Relaxed structures: FeS2

In FeS2, every Fe atom was replaced by Cu or Os. Each began in the structure of FeS2, and the atoms and the lattice relaxed within its symmetry.

CuS2 (Pnnm), relaxed in PBEsol (Quantum ESPRESSO):
{"group": "Pnnm", "cell": {"a": 4.641, "b": 5.742, "c": 3.544}, "sites": [["Cu", "2a", 0, 0, 0], ["S", "4g", 0.1755, 0.3939, 0]]}

CuS2 (Pnnm), relaxed in LDA (VASP):
{"group": "Pnnm", "cell": {"a": 4.614, "b": 5.7, "c": 3.509}, "sites": [["Cu", "2a", 0, 0, 0], ["S", "4g", 0.1754, 0.3933, 0]]}

OsS2 (Pnnm), relaxed in PBEsol (Quantum ESPRESSO):
{"group": "Pnnm", "cell": {"a": 4.506, "b": 5.617, "c": 3.608}, "sites": [["Os", "2a", 0, 0, 0], ["S", "4g", 0.2071, 0.3779, 0]]}

OsS2 (Pnnm), relaxed in LDA (VASP):
{"group": "Pnnm", "cell": {"a": 4.498, "b": 5.614, "c": 3.607}, "sites": [["Os", "2a", 0, 0, 0], ["S", "4g", 0.2067, 0.3781, 0]]}

OsS2 (Pnnm), held on the lattice of FeS2, relaxed in PBEsol (Quantum ESPRESSO):
{"group": "Pnnm", "cell": {"a": 4.366, "b": 5.331, "c": 3.343}, "sites": [["Os", "2a", 0, 0, 0], ["S", "4g", 0.1938, 0.3827, 0]]}

OsS2 (Pnnm), held on the lattice of FeS2, relaxed in LDA (VASP):
{"group": "Pnnm", "cell": {"a": 4.348, "b": 5.309, "c": 3.327}, "sites": [["Os", "2a", 0, 0, 0], ["S", "4g", 0.1923, 0.3834, 0]]}
